Relaxed structures: Pb2Sn2S3Se

A uniaxial stress strained Pb2Sn2S3Se along [0001]. Positive strain is tensile. Indices refer to the conventional cell of the ordered crystal (R-3m). The atoms and the rest of the lattice relaxed, so that the only stress is the imposed one.

Pb2Sn2S3Se (R-3m), relaxed in LDA (VASP):
{"group": "R-3m", "cell": {"a": 4.118, "c": 40.36}, "sites": [["Pb", "6c", 0, 0, 0.1247], ["S", "3b", 0, 0, 0.5], ["S", "6c", 0, 0, 0.251], ["Se", "3a", 0, 0, 0], ["Sn", "6c", 0, 0, 0.3763]]}

Pb2Sn2S3Se (R-3m), relaxed in optPBE-vdW (VASP):
{"group": "R-3m", "cell": {"a": 4.253, "c": 41.667}, "sites": [["Pb", "6c", 0, 0, 0.1248], ["S", "3b", 0, 0, 0.5], ["S", "6c", 0, 0, 0.2507], ["Se", "3a", 0, 0, 0], ["Sn", "6c", 0, 0, 0.3764]]}

Pb2Sn2S3Se (R-3m), -1.5% uniaxial strain along [0001], relaxed in r2SCAN (our DFT code):
{"group": "R-3m", "cell": {"a": 4.226, "c": 40.589}, "sites": [["Pb", "6c", 0, 0, 0.1246], ["S", "3b", 0, 0, 0.5], ["S", "6c", 0, 0, 0.251], ["Se", "3a", 0, 0, 0], ["Sn", "6c", 0, 0, 0.3763]]}

Pb2Sn2S3Se (R-3m), -1.5% uniaxial strain along [0001], relaxed in PBEsol (our DFT code):
{"group": "R-3m", "cell": {"a": 4.174, "c": 40.099}, "sites": [["Pb", "6c", 0, 0, 0.1246], ["S", "3b", 0, 0, 0.5], ["S", "6c", 0, 0, 0.251], ["Se", "3a", 0, 0, 0], ["Sn", "6c", 0, 0, 0.3764]]}

Pb2Sn2S3Se (R-3m), -1.5% uniaxial strain along [0001], relaxed in r2SCAN+rVV10 (our DFT code):
{"group": "R-3m", "cell": {"a": 4.203, "c": 40.36}, "sites": [["Pb", "6c", 0, 0, 0.1246], ["S", "3b", 0, 0, 0.5], ["S", "6c", 0, 0, 0.251], ["Se", "3a", 0, 0, 0], ["Sn", "6c", 0, 0, 0.3763]]}

Pb2Sn2S3Se (R-3m), -3% uniaxial strain along [0001], relaxed in r2SCAN (our DFT code):
{"group": "R-3m", "cell": {"a": 4.248, "c": 39.97}, "sites": [["Pb", "6c", 0, 0, 0.1246], ["S", "3b", 0, 0, 0.5], ["S", "6c", 0, 0, 0.251], ["Se", "3a", 0, 0, 0], ["Sn", "6c", 0, 0, 0.3763]]}

Pb2Sn2S3Se (R-3m), -3% uniaxial strain along [0001], relaxed in PBEsol (our DFT code):
{"group": "R-3m", "cell": {"a": 4.197, "c": 39.488}, "sites": [["Pb", "6c", 0, 0, 0.1246], ["S", "3b", 0, 0, 0.5], ["S", "6c", 0, 0, 0.251], ["Se", "3a", 0, 0, 0], ["Sn", "6c", 0, 0, 0.3764]]}

Pb2Sn2S3Se (R-3m), -3% uniaxial strain along [0001], relaxed in r2SCAN+rVV10 (our DFT code):
{"group": "R-3m", "cell": {"a": 4.225, "c": 39.746}, "sites": [["Pb", "6c", 0, 0, 0.1246], ["S", "3b", 0, 0, 0.5], ["S", "6c", 0, 0, 0.251], ["Se", "3a", 0, 0, 0], ["Sn", "6c", 0, 0, 0.3763]]}

Pb2Sn2S3Se (R-3m), -4.5% uniaxial strain along [0001], relaxed in r2SCAN (our DFT code):
{"group": "R-3m", "cell": {"a": 4.271, "c": 39.352}, "sites": [["Pb", "6c", 0, 0, 0.1246], ["S", "3b", 0, 0, 0.5], ["S", "6c", 0, 0, 0.251], ["Se", "3a", 0, 0, 0], ["Sn", "6c", 0, 0, 0.3763]]}

Pb2Sn2S3Se (R-3m), -4.5% uniaxial strain along [0001], relaxed in PBEsol (our DFT code):
{"group": "R-3m", "cell": {"a": 4.22, "c": 38.878}, "sites": [["Pb", "6c", 0, 0, 0.1246], ["S", "3b", 0, 0, 0.5], ["S", "6c", 0, 0, 0.251], ["Se", "3a", 0, 0, 0], ["Sn", "6c", 0, 0, 0.3764]]}

Pb2Sn2S3Se (R-3m), -4.5% uniaxial strain along [0001], relaxed in LDA (VASP):
{"group": "R-3m", "cell": {"a": 4.187, "c": 38.543}, "sites": [["Pb", "6c", 0, 0, 0.1246], ["S", "3b", 0, 0, 0.5], ["S", "6c", 0, 0, 0.2509], ["Se", "3a", 0, 0, 0], ["Sn", "6c", 0, 0, 0.3765]]}

Pb2Sn2S3Se (R-3m), -4.5% uniaxial strain along [0001], relaxed in optPBE-vdW (VASP):
{"group": "R-3m", "cell": {"a": 4.319, "c": 39.798}, "sites": [["Pb", "6c", 0, 0, 0.1248], ["S", "3b", 0, 0, 0.5], ["S", "6c", 0, 0, 0.2507], ["Se", "3a", 0, 0, 0], ["Sn", "6c", 0, 0, 0.3765]]}

Pb2Sn2S3Se (R-3m), -4.5% uniaxial strain along [0001], relaxed in r2SCAN+rVV10 (our DFT code):
{"group": "R-3m", "cell": {"a": 4.249, "c": 39.131}, "sites": [["Pb", "6c", 0, 0, 0.1246], ["S", "3b", 0, 0, 0.5], ["S", "6c", 0, 0, 0.251], ["Se", "3a", 0, 0, 0], ["Sn", "6c", 0, 0, 0.3764]]}

Pb2Sn2S3Se (R-3m), -4.5% uniaxial strain along [0001], other dimensions held, relaxed in r2SCAN (our DFT code):
{"group": "R-3m", "cell": {"a": 4.204, "c": 39.352}, "sites": [["Pb", "6c", 0, 0, 0.1246], ["S", "3b", 0, 0, 0.5], ["S", "6c", 0, 0, 0.2511], ["Se", "3a", 0, 0, 0], ["Sn", "6c", 0, 0, 0.3763]]}

Pb2Sn2S3Se (R-3m), -4.5% uniaxial strain along [0001], other dimensions held, relaxed in PBEsol (our DFT code):
{"group": "R-3m", "cell": {"a": 4.152, "c": 38.878}, "sites": [["Pb", "6c", 0, 0, 0.1246], ["S", "3b", 0, 0, 0.5], ["S", "6c", 0, 0, 0.2511], ["Se", "3a", 0, 0, 0], ["Sn", "6c", 0, 0, 0.3764]]}

Pb2Sn2S3Se (R-3m), -4.5% uniaxial strain along [0001], other dimensions held, relaxed in r2SCAN+rVV10 (our DFT code):
{"group": "R-3m", "cell": {"a": 4.181, "c": 39.131}, "sites": [["Pb", "6c", 0, 0, 0.1246], ["S", "3b", 0, 0, 0.5], ["S", "6c", 0, 0, 0.2511], ["Se", "3a", 0, 0, 0], ["Sn", "6c", 0, 0, 0.3763]]}
